Relaxed structures: Sc2ZrN

In Sc2ZrN, every Zr atom was replaced by Ti, Sn or Hf. Each began in the structure of Sc2ZrN, and the atoms and the lattice relaxed within its symmetry.

Sc2ZrN (Immm), relaxed in r2SCAN (our DFT code):
{"group": "Immm", "cell": {"a": 3.283, "b": 4.475, "c": 9.997}, "sites": [["N", "2d", 0, 0.5, 0], ["Sc", "4i", 0, 0, 0.3481], ["Zr", "2a", 0, 0, 0]]}

Sc2ZrN (Immm), relaxed in BEEF-vdW (VASP):
{"group": "Immm", "cell": {"a": 3.279, "b": 4.494, "c": 9.968}, "sites": [["N", "2d", 0, 0.5, 0], ["Sc", "4i", 0, 0, 0.3464], ["Zr", "2a", 0, 0, 0]]}

Sc2ZrN (Immm), relaxed in r2SCAN+SOC (our DFT code):
{"group": "Immm", "cell": {"a": 3.283, "b": 4.475, "c": 9.996}, "sites": [["N", "2d", 0, 0.5, 0], ["Sc", "4i", 0, 0, 0.3481], ["Zr", "2a", 0, 0, 0]]}

Sc2ZrN (Immm), relaxed in HSE06 (our DFT code):
{"group": "Immm", "cell": {"a": 3.291, "b": 4.458, "c": 9.983}, "sites": [["N", "2d", 0, 0.5, 0], ["Sc", "4i", 0, 0, 0.3485], ["Zr", "2a", 0, 0, 0]]}

Sc2TiN (Immm), relaxed in r2SCAN (our DFT code):
{"group": "Immm", "cell": {"a": 3.273, "b": 4.075, "c": 10.186}, "sites": [["N", "2d", 0, 0.5, 0], ["Sc", "4i", 0, 0, 0.3524], ["Ti", "2a", 0, 0, 0]]}

Sc2TiN (Immm), relaxed in HSE06 (our DFT code):
{"group": "Immm", "cell": {"a": 3.273, "b": 4.05, "c": 10.166}, "sites": [["N", "2d", 0, 0.5, 0], ["Sc", "4i", 0, 0, 0.3522], ["Ti", "2a", 0, 0, 0]]}

Sc2SnN (Immm), unstable to distortion according to a learned potential, relaxed in PBEsol (our DFT code):
{"group": "Immm", "cell": {"a": 3.074, "b": 5.485, "c": 9.035}, "sites": [["N", "2d", 0, 0.5, 0], ["Sc", "4i", 0, 0, 0.3408], ["Sn", "2a", 0, 0, 0]]}

Sc2SnN (Immm), unstable to distortion according to a learned potential, relaxed in HSE06 (our DFT code):
{"group": "Immm", "cell": {"a": 3.103, "b": 5.737, "c": 8.968}, "sites": [["N", "2d", 0, 0.5, 0], ["Sc", "4i", 0, 0, 0.3403], ["Sn", "2a", 0, 0, 0]]}

Sc2HfN (Immm), relaxed in r2SCAN (our DFT code):
{"group": "Immm", "cell": {"a": 3.303, "b": 4.379, "c": 10.024}, "sites": [["Hf", "2a", 0, 0, 0], ["N", "2d", 0, 0.5, 0], ["Sc", "4i", 0, 0, 0.3485]]}

Sc2HfN (Immm), relaxed in BEEF-vdW (VASP):
{"group": "Immm", "cell": {"a": 3.3, "b": 4.393, "c": 10.008}, "sites": [["Hf", "2a", 0, 0, 0], ["N", "2d", 0, 0.5, 0], ["Sc", "4i", 0, 0, 0.3468]]}

Sc2HfN (Immm), relaxed in r2SCAN+SOC (our DFT code):
{"group": "Immm", "cell": {"a": 3.302, "b": 4.374, "c": 10.019}, "sites": [["Hf", "2a", 0, 0, 0], ["N", "2d", 0, 0.5, 0], ["Sc", "4i", 0, 0, 0.3485]]}

Sc2HfN (Immm), relaxed in HSE06 (our DFT code):
{"group": "Immm", "cell": {"a": 3.31, "b": 4.382, "c": 10.019}, "sites": [["Hf", "2a", 0, 0, 0], ["N", "2d", 0, 0.5, 0], ["Sc", "4i", 0, 0, 0.349]]}

Sc2TiN (Immm), held on the lattice of Sc2ZrN, relaxed in r2SCAN (our DFT code):
{"group": "Immm", "cell": {"a": 3.283, "b": 4.475, "c": 9.996}, "sites": [["N", "2d", 0, 0.5, 0], ["Sc", "4i", 0, 0, 0.3515], ["Ti", "2a", 0, 0, 0]]}

Sc2TiN (Immm), held on the lattice of Sc2ZrN, relaxed in HSE06 (our DFT code):
{"group": "Immm", "cell": {"a": 3.29, "b": 4.458, "c": 9.983}, "sites": [["N", "2d", 0, 0.5, 0], ["Sc", "4i", 0, 0, 0.3514], ["Ti", "2a", 0, 0, 0]]}
